Relaxed structures: LiPd

The crystal structure of LiPd was changed from P-6m2 to CuPt type or CsCl type. The composition was held, and the atoms and the lattice relaxed within each structure's symmetry.

LiPd (R-3m), relaxed in PBEsol (VASP):
{"group": "R-3m", "cell": {"a": 2.737, "c": 12.48}, "sites": [["Li", "3a", 0, 0, 0], ["Pd", "3b", 0, 0, 0.5]]}
